Trigonal CdHg4Zn3Se8 from first principles

This crystal was modelled from CdHg4Zn3Te8 (R3m; itself made from ZnTe by substitution) by replacing Te by Se.

Method
r2SCAN: meta-GGA DFT (our DFT code), gave the structure
HSE06: hybrid DFT (our DFT code), relaxed for itself

Computing times, on virtual CPUs of a shared AMD EPYC server
Method | k-points | One run
r2SCAN (our DFT code) | 7×7×7 | 2.4 min on 4 CPUs
TASK (VASP) | 7×7×7 | not given
r2SCAN+D3(BJ) (our DFT code) | 7×7×7 | 1.8 min on 2 CPUs
HISS+SOC (our DFT code) | 4×4×4 | 6.1 min on 16 CPUs
HSE06 (our DFT code) | 4×4×4 | 1.7 min on 8 CPUs
One run is the wall time to compute the 16-atom cell from scratch, at fixed geometry with those k-points, plus any analysis of its bands, orbitals and charges, which differs between methods. Semilocal runs correct the energies, forces and stresses of HSE06 (our DFT code) for a coarse k-mesh, and a single run's time leaves them out.

Spin-orbit coupling is left out of the properties listed below, though the crystal holds Hg. For the thermal conductivity, force constants were fitted to randomly displaced supercells, with k-meshes of their own, for the phonons' Boltzmann equation with three-phonon, four-phonon and isotope scattering. The crystal is perfect, ordered and at its 0 K volume, and conduction and scattering by electrons are left out. With r2SCAN or PBEsol, half of about 90 measured crystals came within a fifth and nine in ten within a factor of 2, not counting the softest and most anharmonic, for which no value is given. Heat that tunnels between modes is added, by Wigner's formula. Where a gap was too narrow for Born charges, long-range dipole forces are left out, which in tests changed a value by up to about 10%. Where vibrations are sensitive to thermal motion, as here, PBEsol has typically come out a sixth too low. A random alloy can conduct several times less than an ordered one, and tens of times less if its masses differ widely. A learned potential lacks long-range dipole forces, and is typically 10 to 25% from DFT. The HSE06 k-mesh is coarse, which can put its gap about 0.1 eV off.

Structure
The crystal is trigonal (R3m). Its primitive cell in fractional coordinates:
a, b, c = 4.214, 4.214, 27.987 Å; α, β, γ = 90°, 94.32°, 120°
Zn 0.1265 0.0632 0.1897
Zn 0.3783 0.1891 0.5674
Zn 0.1207 0.5604 0.6811
Cd 0.3776 0.6888 0.0665
Se 0.068 0.034 0.102
Se 0.8101 0.405 0.2151
Se 0.5654 0.7827 0.3481
Se 0.3199 0.16 0.4799
Se 0.062 0.531 0.593
Se 0.8044 0.9022 0.7067
Se 0.5598 0.2799 0.8397
Se 0.3146 0.6573 0.972
Hg 0.8735 0.4367 0.3102
Hg 0.6284 0.8142 0.4427
Hg 0.8679 0.9339 0.8018
Hg 0.6228 0.3114 0.9342

Stability
At 0 K, r2SCAN finds no imaginary vibration at the zone centre.

Properties
Method | Band gap (eV) | Formation energy (eV/atom) | Volume per atom (Å³) | Mean lattice thermal conductivity at 300 K (W/(m K))
r2SCAN | 0.08 | −0.509 | 26.79 | 0.697
HSE06 | 0.56 | −0.557 | 26.98 | n/a

The r2SCAN gap is so narrow that the bands may be crossed or inverted. PBEsol in our DFT code disagrees on the mean lattice thermal conductivity at 300 K, giving 1.017 W/(m K). The machine-learned potential PET-OMat-S disagrees on the mean lattice thermal conductivity at 300 K, giving 0.973 W/(m K).